Relaxed structures: Ta4ReTe10

Biaxial strain was applied to Ta4ReTe10 in the (001) plane. Positive strain is tensile. Indices refer to the conventional cell of the ordered crystal (Cm). The atoms and the rest of the lattice relaxed, so that the only stress is the imposed one.

Ta4ReTe10 (Cm), -2% biaxial strain in the (001) plane, relaxed in r2SCAN+rVV10:
{"group": "Cm", "cell": {"a": 19.838, "b": 3.581, "c": 11.172, "beta": 96.33}, "sites": [["Re", "2a", 0.0966, 0.5, 0.8078], ["Ta", "2a", 0.192, 0, 0.6186], ["Ta", "2a", 0.2977, 0.5, 0.4049], ["Ta", "2a", 0.3909, 0, 0.2149], ["Ta", "2a", 0.4962, 0.5, 0.0064], ["Te", "2a", 0.0322, 0.5, 0.1922], ["Te", "2a", 0.0875, 0.5, 0.5651], ["Te", "2a", 0.1325, 0, 0.986], ["Te", "2a", 0.1902, 0, 0.3671], ["Te", "2a", 0.2321, 0.5, 0.8009], ["Te", "2a", 0.2862, 0.5, 0.1556], ["Te", "2a", 0.3311, 0, 0.5948], ["Te", "2a", 0.39, 0, 0.9606], ["Te", "2a", 0.4359, 0.5, 0.3959], ["Te", "2a", 0.4943, 0.5, 0.7603]]}

Ta4ReTe10 (Cm), -2% biaxial strain in the (001) plane, relaxed in rVV10:
{"group": "Cm", "cell": {"a": 20.007, "b": 3.635, "c": 11.301, "beta": 96.94}, "sites": [["Re", "2a", 0.0965, 0.5, 0.8077], ["Ta", "2a", 0.1923, 0, 0.6179], ["Ta", "2a", 0.2976, 0.5, 0.4052], ["Ta", "2a", 0.391, 0, 0.2148], ["Ta", "2a", 0.4959, 0.5, 0.0071], ["Te", "2a", 0.0333, 0.5, 0.1938], ["Te", "2a", 0.0868, 0.5, 0.5634], ["Te", "2a", 0.1332, 0, 0.9875], ["Te", "2a", 0.1892, 0, 0.3653], ["Te", "2a", 0.2332, 0.5, 0.8016], ["Te", "2a", 0.2853, 0.5, 0.1545], ["Te", "2a", 0.3324, 0, 0.5962], ["Te", "2a", 0.3889, 0, 0.9595], ["Te", "2a", 0.4367, 0.5, 0.3971], ["Te", "2a", 0.493, 0.5, 0.7594]]}

Ta4ReTe10 (Cm), -1% biaxial strain in the (001) plane, relaxed in r2SCAN+rVV10:
{"group": "Cm", "cell": {"a": 20.04, "b": 3.617, "c": 11.047, "beta": 96.57}, "sites": [["Re", "2a", 0.0967, 0.5, 0.8079], ["Ta", "2a", 0.1917, 0, 0.6183], ["Ta", "2a", 0.2976, 0.5, 0.405], ["Ta", "2a", 0.3908, 0, 0.2153], ["Ta", "2a", 0.496, 0.5, 0.0073], ["Te", "2a", 0.0311, 0.5, 0.1947], ["Te", "2a", 0.0887, 0.5, 0.5626], ["Te", "2a", 0.1313, 0, 0.9879], ["Te", "2a", 0.1914, 0, 0.3645], ["Te", "2a", 0.2308, 0.5, 0.8024], ["Te", "2a", 0.2877, 0.5, 0.1531], ["Te", "2a", 0.3298, 0, 0.5966], ["Te", "2a", 0.3913, 0, 0.9585], ["Te", "2a", 0.4345, 0.5, 0.3981], ["Te", "2a", 0.4959, 0.5, 0.7587]]}

Ta4ReTe10 (Cm), -1% biaxial strain in the (001) plane, relaxed in rVV10:
{"group": "Cm", "cell": {"a": 20.21, "b": 3.672, "c": 11.164, "beta": 97.26}, "sites": [["Re", "2a", 0.0966, 0.5, 0.8076], ["Ta", "2a", 0.192, 0, 0.6177], ["Ta", "2a", 0.2975, 0.5, 0.4053], ["Ta", "2a", 0.3909, 0, 0.215], ["Ta", "2a", 0.4956, 0.5, 0.008], ["Te", "2a", 0.0322, 0.5, 0.1965], ["Te", "2a", 0.088, 0.5, 0.5605], ["Te", "2a", 0.1319, 0, 0.9897], ["Te", "2a", 0.1905, 0, 0.3625], ["Te", "2a", 0.232, 0.5, 0.8034], ["Te", "2a", 0.2868, 0.5, 0.1519], ["Te", "2a", 0.3311, 0, 0.5984], ["Te", "2a", 0.3901, 0, 0.9571], ["Te", "2a", 0.4354, 0.5, 0.3996], ["Te", "2a", 0.4946, 0.5, 0.7577]]}

Ta4ReTe10 (Cm), +1% biaxial strain in the (001) plane, relaxed in r2SCAN+rVV10:
{"group": "Cm", "cell": {"a": 20.441, "b": 3.69, "c": 10.883, "beta": 96.41}, "sites": [["Re", "2a", 0.0968, 0.5, 0.8083], ["Ta", "2a", 0.191, 0, 0.618], ["Ta", "2a", 0.2971, 0.5, 0.4052], ["Ta", "2a", 0.3907, 0, 0.2161], ["Ta", "2a", 0.4961, 0.5, 0.0085], ["Te", "2a", 0.0289, 0.5, 0.1976], ["Te", "2a", 0.0909, 0.5, 0.5599], ["Te", "2a", 0.1292, 0, 0.9899], ["Te", "2a", 0.1935, 0, 0.3613], ["Te", "2a", 0.2282, 0.5, 0.8033], ["Te", "2a", 0.2908, 0.5, 0.1505], ["Te", "2a", 0.327, 0, 0.5983], ["Te", "2a", 0.3943, 0, 0.9564], ["Te", "2a", 0.4318, 0.5, 0.4004], ["Te", "2a", 0.499, 0.5, 0.7573]]}

Ta4ReTe10 (Cm), +1% biaxial strain in the (001) plane, relaxed in rVV10:
{"group": "Cm", "cell": {"a": 20.613, "b": 3.746, "c": 10.977, "beta": 97.28}, "sites": [["Re", "2a", 0.0968, 0.5, 0.8079], ["Ta", "2a", 0.1911, 0, 0.6176], ["Ta", "2a", 0.297, 0.5, 0.4057], ["Ta", "2a", 0.3908, 0, 0.2158], ["Ta", "2a", 0.4957, 0.5, 0.0091], ["Te", "2a", 0.0301, 0.5, 0.1998], ["Te", "2a", 0.09, 0.5, 0.5571], ["Te", "2a", 0.13, 0, 0.9921], ["Te", "2a", 0.1925, 0, 0.359], ["Te", "2a", 0.2295, 0.5, 0.8048], ["Te", "2a", 0.2898, 0.5, 0.1489], ["Te", "2a", 0.3283, 0, 0.6005], ["Te", "2a", 0.3931, 0, 0.9544], ["Te", "2a", 0.4328, 0.5, 0.4024], ["Te", "2a", 0.4977, 0.5, 0.7557]]}

Ta4ReTe10 (Cm), +2% biaxial strain in the (001) plane, relaxed in r2SCAN+rVV10:
{"group": "Cm", "cell": {"a": 20.639, "b": 3.727, "c": 10.819, "beta": 96.12}, "sites": [["Re", "2a", 0.0969, 0.5, 0.8084], ["Ta", "2a", 0.1905, 0, 0.6183], ["Ta", "2a", 0.2967, 0.5, 0.4056], ["Ta", "2a", 0.3907, 0, 0.2166], ["Ta", "2a", 0.4963, 0.5, 0.0088], ["Te", "2a", 0.0007, 0, 0.7567], ["Te", "2a", 0.0278, 0.5, 0.1982], ["Te", "2a", 0.092, 0.5, 0.559], ["Te", "2a", 0.1282, 0, 0.9901], ["Te", "2a", 0.1946, 0, 0.3604], ["Te", "2a", 0.2269, 0.5, 0.8034], ["Te", "2a", 0.2924, 0.5, 0.1498], ["Te", "2a", 0.3254, 0, 0.5988], ["Te", "2a", 0.3959, 0, 0.9559], ["Te", "2a", 0.4304, 0.5, 0.4011]]}

Ta4ReTe10 (Cm), +2% biaxial strain in the (001) plane, relaxed in rVV10:
{"group": "Cm", "cell": {"a": 20.812, "b": 3.783, "c": 10.902, "beta": 97.11}, "sites": [["Re", "2a", 0.0969, 0.5, 0.8082], ["Ta", "2a", 0.1907, 0, 0.6175], ["Ta", "2a", 0.2967, 0.5, 0.4059], ["Ta", "2a", 0.3908, 0, 0.2161], ["Ta", "2a", 0.4958, 0.5, 0.0096], ["Te", "2a", 0.029, 0.5, 0.2008], ["Te", "2a", 0.0911, 0.5, 0.556], ["Te", "2a", 0.129, 0, 0.9929], ["Te", "2a", 0.1936, 0, 0.3576], ["Te", "2a", 0.2282, 0.5, 0.8051], ["Te", "2a", 0.2912, 0.5, 0.1479], ["Te", "2a", 0.3269, 0, 0.6012], ["Te", "2a", 0.3946, 0, 0.9536], ["Te", "2a", 0.4314, 0.5, 0.4032], ["Te", "2a", 0.4993, 0.5, 0.7551]]}

Ta4ReTe10 (Cm), +2% biaxial strain in the (001) plane, other dimensions held, relaxed in r2SCAN+rVV10:
{"group": "Cm", "cell": {"a": 20.648, "b": 3.727, "c": 10.959, "beta": 96.69}, "sites": [["Re", "2a", 0.0969, 0.5, 0.8081], ["Ta", "2a", 0.1909, 0, 0.6181], ["Ta", "2a", 0.2968, 0.5, 0.4057], ["Ta", "2a", 0.3908, 0, 0.2161], ["Ta", "2a", 0.4963, 0.5, 0.0082], ["Te", "2a", 0.0002, 0, 0.7581], ["Te", "2a", 0.028, 0.5, 0.1963], ["Te", "2a", 0.0918, 0.5, 0.5611], ["Te", "2a", 0.1283, 0, 0.9883], ["Te", "2a", 0.1943, 0, 0.3623], ["Te", "2a", 0.2271, 0.5, 0.8023], ["Te", "2a", 0.292, 0.5, 0.1519], ["Te", "2a", 0.3259, 0, 0.5975], ["Te", "2a", 0.3953, 0, 0.9575], ["Te", "2a", 0.4306, 0.5, 0.3994]]}

Ta4ReTe10 (Cm), +2% biaxial strain in the (001) plane, other dimensions held, relaxed in rVV10:
{"group": "Cm", "cell": {"a": 20.823, "b": 3.783, "c": 11.064, "beta": 97.5}, "sites": [["Re", "2a", 0.0968, 0.5, 0.808], ["Ta", "2a", 0.1912, 0, 0.6174], ["Ta", "2a", 0.2968, 0.5, 0.406], ["Ta", "2a", 0.3909, 0, 0.2157], ["Ta", "2a", 0.4958, 0.5, 0.0089], ["Te", "2a", 0.0291, 0.5, 0.1985], ["Te", "2a", 0.091, 0.5, 0.5586], ["Te", "2a", 0.1291, 0, 0.9906], ["Te", "2a", 0.1934, 0, 0.3601], ["Te", "2a", 0.2284, 0.5, 0.8036], ["Te", "2a", 0.2909, 0.5, 0.1503], ["Te", "2a", 0.3273, 0, 0.5995], ["Te", "2a", 0.3941, 0, 0.9557], ["Te", "2a", 0.4316, 0.5, 0.4011], ["Te", "2a", 0.4988, 0.5, 0.7568]]}
